Relaxed structures: MoS2

In MoS2, one Mo atom in 12 was replaced by In or Ta. All runs used one cell of 36 atoms, in which the atoms and the lattice relaxed.

MoS2 (R3m), relaxed in rev-vdW-DF2 (CP2K):
{"group": "R3m", "cell": {"a": 3.177, "c": 18.288}, "sites": [["Mo", "3a", 0, 0, 0.9997], ["S", "3a", 0, 0, 0.2474], ["S", "3a", 0, 0, 0.4189]]}

In substituting for Mo in MoS2 (R3m), 1 in 12, relaxed in r2SCAN+D3(BJ) (VASP):
36
Lattice="-6.4439 -1.847 6.0853 1.6224 -6.5041 -6.0853 8.051 0.9191 6.0799" pbc="T T T"
S 1.642 -4.7 -1.551
S 4.779 -4.63 -1.54
Mo 0.029 -5.584 0.002
Mo 3.225 -5.596 0.009
Mo -3.137 -5.518 0.002
Mo 6.339 -5.542 0.012
Mo -1.611 -2.875 0.002
Mo 1.644 -2.882 -0.003
Mo 4.804 -2.773 0.004
S 3.199 -1.847 1.53
S -3.068 -7.356 1.562
S 0.058 -7.424 1.551
S -1.57 -4.661 1.564
S 1.637 -4.689 1.551
S 4.777 -4.624 1.558
S 7.893 -4.557 1.572
S 0.015 -2.016 1.562
S 1.427 -6.391 4.512
S 5.002 -6.421 4.493
S -0.045 -3.671 4.545
S 6.477 -3.74 4.524
S 8.062 -1.121 4.493
S -1.552 -0.919 4.534
S -3.238 -3.698 4.551
S 3.216 -3.737 4.569
S 1.639 -0.946 4.552
S 4.844 -0.917 4.569
In 3.216 -7.424 6.043
Mo 1.525 -4.566 6.098
Mo 3.239 -1.87 6.097
Mo -3.126 -1.83 6.083
Mo 0.015 -1.842 6.094
S -0.051 -3.672 7.643
S 3.226 -3.744 7.615
S 1.636 -0.945 7.64
S 4.855 -0.922 7.615

In substituting for Mo in MoS2 (R3m), 1 in 12, relaxed in PBE+D3(BJ) (VASP):
36
Lattice="-6.4029 -1.8368 5.9375 1.6107 -6.4635 -5.9375 8.0011 0.9141 5.9336" pbc="T T T"
S 1.631 -4.671 -1.56
S 4.751 -4.604 -1.549
Mo 3.204 -5.561 0.012
Mo -3.126 -5.484 0.001
Mo 0.025 -5.548 0.004
Mo 6.302 -5.511 0.015
Mo -1.605 -2.851 0.001
Mo 1.634 -2.862 -0.001
Mo 4.777 -2.758 0.005
S 3.181 -1.837 1.541
S 0.053 -7.378 1.563
S -3.05 -7.313 1.572
S 1.624 -4.657 1.563
S -1.564 -4.63 1.575
S 4.75 -4.595 1.571
S 7.845 -4.529 1.584
S 0.016 -2.003 1.572
S 4.979 -6.378 4.328
S 1.412 -6.349 4.349
S 8.013 -1.123 4.328
S -3.214 -3.678 4.394
S 3.195 -3.71 4.413
S 6.435 -3.715 4.367
S -0.041 -3.649 4.389
S -1.542 -0.913 4.378
S 1.626 -0.939 4.397
S 4.81 -0.912 4.413
In 3.196 -7.379 5.881
Mo -3.108 -1.821 5.936
Mo 0.015 -1.831 5.95
Mo 1.521 -4.539 5.953
Mo 3.216 -1.857 5.954
S -0.049 -3.653 7.508
S 3.207 -3.719 7.481
S 1.623 -0.937 7.508
S 4.824 -0.917 7.481

In substituting for Mo in MoS2 (R3m), 1 in 12, relaxed in rev-vdW-DF2 (CP2K):
36
Lattice="-6.455 -1.8493 6.0477 1.6259 -6.5149 -6.0477 8.0647 0.92 6.0421" pbc="T T T"
S 1.645 -4.708 -1.567
S 4.788 -4.64 -1.556
Mo 0.028 -5.592 0.003
Mo 3.23 -5.606 0.01
Mo 6.35 -5.553 0.014
Mo -3.146 -5.528 0.002
Mo -1.615 -2.876 0.002
Mo 1.649 -2.886 -0.003
Mo 4.814 -2.78 0.004
S 3.207 -1.851 1.546
S -3.07 -7.371 1.578
S 0.058 -7.436 1.567
S -1.575 -4.667 1.581
S 1.639 -4.696 1.567
S 4.786 -4.632 1.575
S 7.903 -4.563 1.59
S 0.019 -2.02 1.578
S 5.018 -6.431 4.434
S 8.079 -1.13 4.434
S 1.422 -6.397 4.453
S -3.241 -3.705 4.497
S -0.043 -3.676 4.492
S 3.222 -3.741 4.516
S 6.486 -3.745 4.47
S -1.555 -0.92 4.481
S 1.642 -0.948 4.499
S 4.851 -0.92 4.516
In 3.218 -7.434 5.995
Mo -3.131 -1.834 6.045
Mo 1.529 -4.572 6.062
Mo 3.244 -1.873 6.062
Mo 0.015 -1.844 6.058
S -0.05 -3.678 7.623
S 3.233 -3.749 7.595
S 1.638 -0.946 7.621
S 4.863 -0.925 7.595

Ta substituting for Mo in MoS2 (R3m), 1 in 12, relaxed in r2SCAN+D3(BJ) (VASP):
36
Lattice="-6.3747 -1.8466 6.0446 1.5882 -6.4439 -6.0446 7.9847 0.917 6.0601" pbc="T T T"
S 1.601 -4.616 -1.536
S 4.777 -4.604 -1.527
Mo -3.181 -5.518 0.004
Mo 0.003 -5.529 0.007
Mo 3.188 -5.531 0.012
Mo 6.361 -5.524 0.019
Mo -1.598 -2.777 0.004
Mo 1.603 -2.781 0.006
Mo 4.781 -2.76 0.013
Ta 0 0 0.004
S -1.592 -4.608 1.547
S 3.188 -1.84 1.547
S -3.163 -7.356 1.559
S 0.006 -7.367 1.551
S 1.597 -4.613 1.551
S 4.773 -4.602 1.556
S 7.947 -4.588 1.572
S 0.002 -1.873 1.559
S 1.572 -6.435 4.509
S 4.823 -6.439 4.509
S -3.183 -3.689 4.512
S 0.001 -3.682 4.518
S 3.199 -3.69 4.525
S 6.393 -3.691 4.524
S 7.988 -0.958 4.509
S -1.577 -0.925 4.508
S 1.608 -0.928 4.515
S 4.795 -0.925 4.525
Mo 1.59 -4.594 6.063
Mo -3.165 -1.845 6.05
Mo 0.009 -1.842 6.057
Mo 3.2 -1.848 6.061
S -0.002 -3.679 7.601
S 3.198 -3.688 7.6
S 1.604 -0.926 7.6
S 4.793 -0.926 7.6

Ta substituting for Mo in MoS2 (R3m), 1 in 12, relaxed in PBE+D3(BJ) (VASP):
36
Lattice="-6.3346 -1.8356 5.899 1.5776 -6.4037 -5.899 7.9359 0.911 5.9155" pbc="T T T"
S 1.59 -4.588 -1.546
S 4.748 -4.575 -1.536
Mo -3.16 -5.484 0.005
Mo 0.003 -5.495 0.008
Mo 3.168 -5.496 0.013
Mo 6.323 -5.489 0.02
Mo -1.587 -2.76 0.005
Mo 1.592 -2.764 0.006
Mo 4.751 -2.743 0.014
Ta 0 0 0.004
S -3.142 -7.31 1.57
S 0.006 -7.322 1.562
S -1.582 -4.579 1.558
S 1.587 -4.584 1.562
S 4.744 -4.573 1.567
S 7.897 -4.559 1.584
S 0.003 -1.863 1.57
S 3.167 -1.829 1.557
S 1.56 -6.394 4.352
S 4.796 -6.398 4.351
S -3.163 -3.667 4.357
S 0.002 -3.66 4.363
S 3.179 -3.668 4.37
S 6.354 -3.669 4.369
S 7.939 -0.955 4.351
S -1.566 -0.919 4.353
S 1.598 -0.923 4.36
S 4.766 -0.919 4.37
Mo 1.58 -4.567 5.919
Mo -3.145 -1.833 5.905
Mo 0.01 -1.831 5.912
Mo 3.181 -1.837 5.916
S -0.002 -3.658 7.466
S 3.18 -3.666 7.465
S 1.596 -0.921 7.465
S 4.765 -0.92 7.465

Ta substituting for Mo in MoS2 (R3m), 1 in 12, relaxed in rev-vdW-DF2 (CP2K):
36
Lattice="-6.3839 -1.848 6.0168 1.5915 -6.4527 -6.0168 7.9926 0.9193 6.0288" pbc="T T T"
S 1.601 -4.62 -1.554
S 4.783 -4.609 -1.545
Mo -3.185 -5.525 0.005
Mo 0.003 -5.535 0.007
Mo 3.191 -5.537 0.011
Mo 6.37 -5.531 0.016
Mo -1.6 -2.78 0.005
Mo 1.605 -2.783 0.005
Mo 4.787 -2.764 0.012
Ta 0 0 0.005
S -3.171 -7.368 1.573
S 0.006 -7.376 1.566
S -1.594 -4.614 1.564
S 1.599 -4.617 1.566
S 4.781 -4.608 1.57
S 7.962 -4.597 1.583
S 0.003 -1.87 1.573
S 3.192 -1.843 1.562
S 1.576 -6.444 4.464
S 4.822 -6.448 4.463
S -3.189 -3.693 4.467
S 0 -3.686 4.472
S 3.2 -3.693 4.477
S 6.398 -3.694 4.476
S 7.995 -0.952 4.463
S -1.582 -0.925 4.463
S 1.607 -0.928 4.469
S 4.799 -0.925 4.477
Mo 1.591 -4.599 6.033
Mo -3.171 -1.846 6.022
Mo 0.007 -1.843 6.028
Mo 3.202 -1.849 6.031
S -0.003 -3.684 7.587
S 3.201 -3.692 7.585
S 1.605 -0.927 7.586
S 4.798 -0.926 7.585
